Relaxed structures: BaSrTi2O6

A uniaxial stress strained BaSrTi2O6 along [111]. Positive strain is tensile. The atoms and the rest of the lattice relaxed, so that the only stress is the imposed one.

BaSrTi2O6 (Fm-3m), -0.75% uniaxial strain along [111], relaxed in PBEsol (Quantum ESPRESSO):
{"group": "R-3m", "cell": {"a": 5.579, "c": 13.539}, "sites": [["Ba", "3b", 0, 0, 0.5], ["O", "9d", 0, 0.5, 0.5], ["O", "9e", 0, 0.5, 0], ["Sr", "3a", 0, 0, 0], ["Ti", "6c", 0, 0, 0.25]]}

BaSrTi2O6 (Fm-3m), +0.75% uniaxial strain along [111], relaxed in PBEsol (Quantum ESPRESSO):
{"group": "R-3m", "cell": {"a": 5.56, "c": 13.744}, "sites": [["Ba", "3b", 0, 0, 0.5], ["O", "9d", 0, 0.5, 0.5], ["O", "9e", 0, 0.5, 0], ["Sr", "3a", 0, 0, 0], ["Ti", "6c", 0, 0, 0.25]]}

BaSrTi2O6 (Fm-3m), +1.5% uniaxial strain along [111], other dimensions held, relaxed in PBEsol (Quantum ESPRESSO):
{"group": "R-3m", "cell": {"a": 5.569, "c": 13.846}, "sites": [["Ba", "3b", 0, 0, 0.5], ["O", "9d", 0, 0.5, 0.5], ["O", "9e", 0, 0.5, 0], ["Sr", "3a", 0, 0, 0], ["Ti", "6c", 0, 0, 0.25]]}
